Relaxed structures: VSnSe4

A uniaxial stress strained VSnSe4 along [001]. Positive strain is tensile. Indices refer to the conventional cell of the ordered crystal (P2/m). On the hexagonal axes of the simpler crystal in which V and Sn aren't told apart, [001] is of the type <10-10>. The atoms and the rest of the lattice relaxed, so that the only stress is the imposed one.

VSnSe4 (P2/m), +1.2% uniaxial strain along [001], spin-polarized, relaxed in PBE+D3(BJ) (VASP):
{"group": "P2/m", "cell": {"a": 5.661, "b": 3.545, "c": 6.726, "beta": 92.16}, "sites": [["Se", "2m", 0.2591, 0, 0.3543], ["Se", "2n", 0.2717, 0.5, 0.7995], ["Sn", "1a", 0, 0, 0], ["V", "1f", 0, 0.5, 0.5]]}

VSnSe4 (P2/m), +2.4% uniaxial strain along [001], spin-polarized, relaxed in PBE+D3(BJ) (VASP):
{"group": "P2/m", "cell": {"a": 5.635, "b": 3.529, "c": 6.806, "beta": 92.64}, "sites": [["Se", "2m", 0.2592, 0, 0.3555], ["Se", "2n", 0.272, 0.5, 0.7986], ["Sn", "1a", 0, 0, 0], ["V", "1f", 0, 0.5, 0.5]]}

VSnSe4 (P2/m), +3.6% uniaxial strain along [001], spin-polarized, relaxed in PBE+D3(BJ) (VASP):
{"group": "P2/m", "cell": {"a": 5.614, "b": 3.512, "c": 6.886, "beta": 93.13}, "sites": [["Se", "2m", 0.259, 0, 0.3569], ["Se", "2n", 0.2723, 0.5, 0.7974], ["Sn", "1a", 0, 0, 0], ["V", "1f", 0, 0.5, 0.5]]}

VSnSe4 (P2/m), +3.6% uniaxial strain along [001], other dimensions held, spin-polarized, relaxed in PBE+D3(BJ) (VASP):
{"group": "P2/m", "cell": {"a": 5.684, "b": 3.559, "c": 6.886, "beta": 91.8}, "sites": [["Se", "2m", 0.2558, 0, 0.3532], ["Se", "2n", 0.2671, 0.5, 0.7953], ["Sn", "1a", 0, 0, 0], ["V", "1f", 0, 0.5, 0.5]]}
